Crystal record: VS2H (R3m)

This crystal was built from TaS2H (R3m) by replacing Ta by V.

We optimised the atoms and lattice with plane-wave r2SCAN+D3(BJ) in our DFT code, keeping the symmetry. We then ran the hybrid HSE12s+SOC (our DFT code) on the result. For comparison we relaxed it with the hybrid HSE06+D3(BJ) (our DFT code) and rVV10 (our DFT code).

Computing times, on virtual CPUs of a shared AMD EPYC server
Method | k-points | One run
r2SCAN+D3(BJ) (our DFT code) | 13×13×13 | 55 s on 1 CPU
r2SCAN+D3(BJ) (VASP) | 13×13×13 | not given
rVV10 (our DFT code) | 13×13×13 | 34 s on 1 CPU
r2SCAN (our DFT code) | 13×13×13 | 32 s on 1 CPU
rMS-RPBEl (VASP) | 13×13×13 | not given
HSE12s+SOC (our DFT code) | 12×12×12 | 2.8 min on 16 CPUs
HSE06+D3(BJ) (our DFT code) | 12×12×12 | 51 s on 6 CPUs
RPA@r2SCAN (VASP) | n/a | not given
PBEsol+DMFT (w2dynamics) | 14×14×14 | not given
One run is the wall time to compute the 4-atom cell from scratch, at fixed geometry with those k-points, plus any analysis of its bands, orbitals and charges, which differs between methods. The RPA's time for a cell covers about twenty starts of its program, on the primitive cell and several k-meshes, which count as one run. DMFT's k-points and times are for primitive cells, which can have fewer atoms, and one run covers its bands and all the iterations of its loop.

The formation energy's elemental references include the S8 molecule. HSE06+D3(BJ) (our DFT code): In tests on layered crystals, this functional made a layer's own lattice about 1% too small, and put the layers about 3% too close. HSE12s is a refit of the screened hybrid HSE06, with more exact exchange of half the range.

The crystal is trigonal, R3m (No. 160, hexagonal axes), with a = 3.122 Å, c = 18.550 Å. Its sites are H 3a (0, 0, 0.3331); S 3a (0, 0, 0.5825), 3a (0, 0, 0.7509); V 3a (0, 0, 0.0001).

Property | Method and value
Band gap (eV) | r2SCAN+D3(BJ) gives 1.00, HSE06+D3(BJ) gives 1.33, rVV10 gives 0.84, HSE12s+SOC gives 1.44
Formation energy (eV/atom) | r2SCAN+D3(BJ) gives −0.773, HSE06+D3(BJ) gives −0.810, rVV10 gives −0.683
Volume per atom (Å³) | r2SCAN+D3(BJ) gives 13.05, HSE06+D3(BJ) gives 12.12, rVV10 gives 13.60
Harmonic-mean electron mass (m_e) | r2SCAN+D3(BJ) gives 0.959, HSE06+D3(BJ) gives 0.764, rVV10 gives 1.027
Harmonic-mean hole mass (m_e) | HSE06+D3(BJ) gives 2.17, rVV10 gives 2.95

In r2SCAN+D3(BJ) the gap is indirect; the valence edge is mainly S p and V d; the conduction edge is mainly V d. Dynamical mean-field theory (PBEsol+DMFT in w2dynamics; U = 4.9 eV and J = 0.64 eV on V d; a static U of 3 eV on S p) describes the paramagnet at 600 K. Such results depend on U and J, and a gap is typically 0.6 eV off. The paramagnet is an insulator, whose states are 36% V d just below the gap and 79% just above. It has a gap of about 0.9 eV and no large unscreened d moment.

The RPA's numerical error is about 5 meV per atom in a crystal with a clear gap and 15 in one without, or at times three times that, so it doesn't resolve smaller differences. In RPA@r2SCAN (VASP), at the r2SCAN+D3(BJ) geometry, this crystal's formation energy from the elements is −0.703 eV/atom.